Relaxed structures: NiAg4Al5

One point defect at a time was put into NiAg4Al5: Ni-on-Al antisite (site 1 of 5); Al vacancy (site 4 of 5). The perfect cell has 40 atoms. Its lattice was held, and the atoms relaxed.

NiAg4Al5 (Pm), relaxed in PBEsol:
{"group": "Pm", "cell": {"a": 2.899, "b": 4.204, "c": 12.681, "beta": 96.47}, "sites": [["Ag", "1a", 0.1393, 0, 0.2771], ["Ag", "1a", 0.327, 0, 0.6551], ["Ag", "1a", 0.5354, 0, 0.07], ["Ag", "1a", 0.9318, 0, 0.863], ["Al", "1b", 0.0706, 0.5, 0.1406], ["Al", "1b", 0.261, 0.5, 0.5232], ["Al", "1b", 0.4673, 0.5, 0.9345], ["Al", "1b", 0.6721, 0.5, 0.3435], ["Al", "1b", 0.8625, 0.5, 0.727], ["Ni", "1a", 0.733, 0, 0.4659]]}

A neutral Ni-on-Al antisite (site 1 of 5) in NiAg4Al5 (Pm), 40-atom cell, relaxed in PBEsol:
40
Lattice="-4.2037 5.7977 -0.0048 4.2037 5.7977 -0.0048 0 -1.4389 -12.5996" pbc="T T T"
Ag 0.027 8.705 -11.753
Ag 0.001 0.007 -11.709
Ag -0.027 2.908 -11.748
Ag -0.001 5.805 -11.714
Al 2.102 4.285 -10.954
Al -2.102 7.327 -10.955
Al 2.102 7.227 -10.86
Al -2.102 4.384 -10.85
Ag 0.005 1.458 -9.134
Ag 0.005 4.353 -9.127
Ag -0.005 7.255 -9.139
Ag -0.005 10.151 -9.132
Al -2.102 2.896 -8.278
Al 2.102 2.909 -8.281
Al -2.102 5.821 -8.287
Al 2.102 5.791 -8.278
Ni -0.004 0.018 -6.737
Ni 0 2.893 -6.74
Ni 0.004 5.815 -6.742
Ni 0 8.69 -6.745
Al -2.102 4.358 -6.018
Al 2.102 4.351 -5.972
Al 2.102 7.237 -5.993
Al -2.102 7.269 -5.994
Ag -0.016 4.353 -4.356
Ag 0.016 10.15 -4.361
Ag 0 1.453 -4.332
Ag 0 7.251 -4.337
Al -2.102 2.866 -3.433
Al -2.102 5.839 -3.436
Al 2.102 2.993 -3.27
Al 2.102 5.711 -3.277
Ag 0.078 0.006 -1.715
Ag -0.078 2.896 -1.719
Ag -0.078 5.803 -1.72
Ag 0.078 8.693 -1.724
Ni 2.102 4.35 -0.912
Al -2.102 4.349 -0.828
Al 2.102 7.023 -0.812
Al -2.102 7.476 -0.813

A neutral Al vacancy (site 4 of 5) in NiAg4Al5 (Pm), 40-atom cell, relaxed in PBEsol:
39
Lattice="-4.2037 5.7977 -0.0048 4.2037 5.7977 -0.0048 0 -1.4389 -12.5996" pbc="T T T"
Ag -0.015 0.009 -11.664
Ag -0.003 2.906 -11.703
Ag 0.015 5.807 -11.669
Ag 0.003 8.703 -11.708
Al -2.102 4.362 -10.804
Al 2.102 4.357 -10.763
Al -2.102 7.247 -10.803
Al 2.102 7.254 -10.756
Ag -0.06 10.189 -9.054
Ag -0.06 1.416 -9.042
Ag 0.06 4.391 -9.049
Ag 0.06 7.214 -9.047
Al -2.102 2.922 -8.342
Al 2.102 2.883 -8.344
Al -2.102 5.802 -8.271
Ni 0.001 2.904 -6.757
Ni -0.001 8.702 -6.762
Ni 0.153 0.008 -6.658
Ni -0.153 5.805 -6.663
Al 2.102 4.469 -6.251
Al 2.102 7.14 -6.245
Al -2.102 4.305 -6.015
Al -2.102 7.304 -6.015
Ag -0.025 1.465 -4.357
Ag 0.027 4.342 -4.369
Ag 0.025 7.263 -4.362
Ag -0.027 10.139 -4.373
Al -2.102 2.891 -3.461
Al 2.102 2.917 -3.466
Al -2.102 5.8 -3.484
Al 2.102 5.803 -3.483
Ag 0.004 0.004 -1.727
Ag 0.004 2.9 -1.729
Ag -0.004 5.802 -1.732
Ag -0.004 8.698 -1.734
Al -2.102 4.344 -0.815
Al 2.102 4.36 -0.803
Al -2.102 7.25 -0.815
Al 2.102 7.247 -0.813
